Relaxed structures: CsAgBiCl6

Films of CsAgBiCl6 with (100) faces were cut to different thicknesses. Each has the bulk's composition, and bare surfaces. Indices refer to the conventional cell of the ordered crystal (C2). The in-plane lattice was held at the bulk's, and all atoms relaxed.

CsAgBiCl6 (C2), relaxed in PBEsol:
{"group": "C2", "cell": {"a": 7.158, "b": 11.723, "c": 7.525, "beta": 93.6}, "sites": [["Ag", "2b", 0, 0.6803, 0.5], ["Bi", "2b", 0, 0.3409, 0.5], ["Cl", "4c", 0.1147, 0.5317, 0.7067], ["Cl", "4c", 0.176, 0.2054, 0.7281], ["Cl", "4c", 0.1775, 0.8254, 0.6768], ["Cs", "2a", 0, 0.0014, 0]]}

CsAgBiCl6 (C2), relaxed in r2SCAN+rVV10:
{"group": "C2", "cell": {"a": 7.159, "b": 11.661, "c": 7.499, "beta": 93.93}, "sites": [["Ag", "2b", 0, 0.6811, 0.5], ["Bi", "2b", 0, 0.3406, 0.5], ["Cl", "4c", 0.1159, 0.5315, 0.7112], ["Cl", "4c", 0.178, 0.2045, 0.7307], ["Cl", "4c", 0.1792, 0.8285, 0.6794], ["Cs", "2a", 0, 0.9969, 0]]}

The (100) surface of CsAgBiCl6 (C2), 3.6 Å film, relaxed in r2SCAN:
9
Lattice="7.6704 0 0 0 11.8096 0 0 0 15.5285" pbc="T T F"
Cl 3.124 0.245 6.289
Cl 2.782 3.738 6.58
Cl 5.957 8.609 6.816
Ag 4.059 2.119 7.764
Cs 0.224 5.699 7.764
Bi 4.059 10.075 7.764
Cl 2.162 8.609 8.712
Cl 5.337 3.738 8.948
Cl 4.994 0.245 9.24

The (100) surface of CsAgBiCl6 (C2), 3.6 Å film, relaxed in PBEsol:
9
Lattice="7.5222 0 0 0 11.7289 0 0 0 15.5285" pbc="T T F"
Cl 3.016 0.277 6.34
Cl 2.712 3.711 6.594
Cl 5.838 8.528 6.791
Ag 3.981 2.108 7.764
Cs 0.22 5.637 7.764
Bi 3.981 10.005 7.764
Cl 2.124 8.528 8.737
Cl 5.25 3.711 8.934
Cl 4.946 0.277 9.188

The (100) surface of CsAgBiCl6 (C2), 3.6 Å film, relaxed in r2SCAN+rVV10:
9
Lattice="7.5043 0 0 0 11.6576 0 0 0 15.5285" pbc="T T F"
Cl 3.046 0.243 6.283
Cl 2.78 3.724 6.506
Cl 5.875 8.484 6.802
Ag 3.971 2.101 7.764
Cs 0.219 5.592 7.764
Bi 3.971 9.927 7.764
Cl 2.068 8.484 8.726
Cl 5.163 3.724 9.023
Cl 4.897 0.243 9.246

The (100) surface of CsAgBiCl6 (C2), 10.7 Å film, relaxed in r2SCAN:
27
Lattice="7.6704 0 0 0 11.8096 0 0 0 22.6686" pbc="T T F"
Cl 6.187 3.51 6.543
Cl 5.937 0.215 6.972
Cl 5.073 7.8 6.959
Ag 4.771 2.138 7.805
Bi 4.074 9.987 7.797
Cs 0.242 5.818 8.456
Cl 3.57 4.084 8.628
Cl 3.114 0.71 8.823
Cl 2.075 8.987 9.096
Cl 5.494 9.801 9.862
Cl 6.244 2.505 10.396
Bi 4.283 4.036 11.334
Cl 2.462 6.105 11.327
Cl 6.104 6.105 11.341
Ag 4.283 7.972 11.334
Cs 0.448 11.616 11.334
Cl 2.322 2.505 12.273
Cl 3.072 9.801 12.807
Cl 6.492 8.987 13.572
Cl 5.452 0.71 13.846
Cl 4.997 4.084 14.041
Cs 0.654 5.818 14.212
Ag 3.795 2.138 14.864
Bi 4.493 9.987 14.872
Cl 2.63 0.215 15.697
Cl 3.493 7.8 15.71
Cl 2.38 3.51 16.126

The (100) surface of CsAgBiCl6 (C2), 10.7 Å film, relaxed in PBEsol:
27
Lattice="7.5222 0 0 0 11.7289 0 0 0 22.6686" pbc="T T F"
Cl 6.064 3.492 6.601
Cl 4.97 7.756 6.914
Cl 5.808 0.224 6.991
Ag 4.656 2.12 7.837
Bi 3.981 9.923 7.808
Cs 0.16 5.824 8.474
Cl 3.46 4.035 8.657
Cl 3.015 0.69 8.82
Cl 1.959 8.945 9.082
Cl 5.387 9.672 9.882
Cl 6.138 2.481 10.39
Bi 4.201 4.005 11.334
Cl 2.402 6.086 11.275
Ag 4.201 7.906 11.334
Cs 0.439 11.532 11.334
Cl 5.999 6.086 11.394
Cl 2.263 2.481 12.279
Cl 3.014 9.672 12.787
Cl 6.442 8.945 13.587
Cl 5.386 0.69 13.849
Cl 4.942 4.035 14.012
Cs 0.719 5.824 14.195
Ag 3.745 2.12 14.832
Bi 4.42 9.923 14.861
Cl 2.593 0.224 15.678
Cl 3.431 7.756 15.755
Cl 2.337 3.492 16.067

The (100) surface of CsAgBiCl6 (C2), 10.7 Å film, relaxed in r2SCAN+rVV10:
27
Lattice="7.5043 0 0 0 11.6576 0 0 0 22.6686" pbc="T T F"
Cl 6.059 3.434 6.442
Cl 5.857 0.165 7.041
Cl 4.81 7.625 7.095
Ag 4.729 2.121 7.845
Bi 3.925 9.869 7.887
Cs 0.192 5.659 8.48
Cl 3.549 4.099 8.62
Cl 3.134 0.753 9.043
Cl 1.931 8.912 9.218
Cl 5.415 9.657 9.893
Cl 6.288 2.594 10.287
Bi 4.191 3.933 11.334
Cl 2.413 5.984 11.284
Ag 4.191 7.862 11.334
Cs 0.438 11.511 11.334
Cl 5.968 5.984 11.384
Cl 2.093 2.594 12.382
Cl 2.966 9.657 12.776
Cl 6.45 8.912 13.451
Cl 5.247 0.753 13.626
Cl 4.832 4.099 14.048
Cs 0.685 5.659 14.189
Ag 3.652 2.121 14.823
Bi 4.456 9.869 14.782
Cl 2.524 0.165 15.628
Cl 3.571 7.625 15.573
Cl 2.323 3.434 16.227
